Monoclinic CuAg3Hf2P4 from first principles

CuAg3Hf2P4 was built from Cu2HfP2 (P-3m1) by replacing 75% of the Cu by Ag in an ordered pattern.

The DFT code relaxed the cell in r2SCAN, with the DFT code's soft PAW datasets, plane waves to 500 eV, Gaussian smearing of 0.1 eV. That geometry also served for the hybrid HSE06. A copy was also relaxed with PBEsol and the machine-learned potential PET-OMat-S.

Computing times, on virtual CPUs of a shared Intel Xeon server
Method | k-points | One run
r2SCAN | 9×9×9 | 3 min on 16 CPUs
PBEsol | 9×9×9 | 3.8 min on 8 CPUs
HSE06 | 9×9×9 | 15 min on 16 CPUs
PET-OMat-S | n/a | under 1 s on 1 CPU
One run is the wall time to compute the 10-atom cell from scratch, at fixed geometry with those k-points, plus any analysis of its bands, orbitals and charges, which differs between methods.

The formation energy's elemental references include orthorhombic P. HSE06 tends to make a metal's bands too wide and its moments too large, so a GGA is often nearer to measurement. The density of states is a broadened average over interpolated bands, and can be 20% or more from the value at the Fermi level itself.

Property | Method and value
Formation energy (eV/atom) | r2SCAN gives −0.507, PBEsol gives −0.456, PET-OMat-S gives −0.438
Volume per atom (Å³) | r2SCAN gives 17.90, PBEsol gives 17.25, PET-OMat-S gives 18.01
Bulk modulus (GPa) | PET-OMat-S gives 99
Density of states within 0.4 eV of E_F (states/eV per atom) | r2SCAN gives 0.12, HSE06 gives 0.07, PBEsol gives 0.16

It has no band gap in r2SCAN, and the states at the Fermi level are mainly Hf d and P p. It has none in HSE06 either.

At 0 K, PET-OMat-S finds no imaginary vibration in a supercell of 40 atoms.

The crystal is monoclinic (Cm). Its primitive cell in POSCAR format:
CuAg3Hf2P4
1.0
-3.8729 0 0
0 6.7377 -0.1263
1.9365 -3.2537 -6.7988
P Ag Cu Hf
4 3 1 2
Direct
0.6162 0.9485 0.2325
0.1126 0.4513 0.2252
0.4096 0.0985 0.8192
0.8979 0.5796 0.7959
0.7935 0.0307 0.587
0.3057 0.6863 0.6113
0.7074 0.3589 0.4148
0.1482 0.8126 0.2964
0.0059 0.0151 0.0117
0.503 0.5185 0.006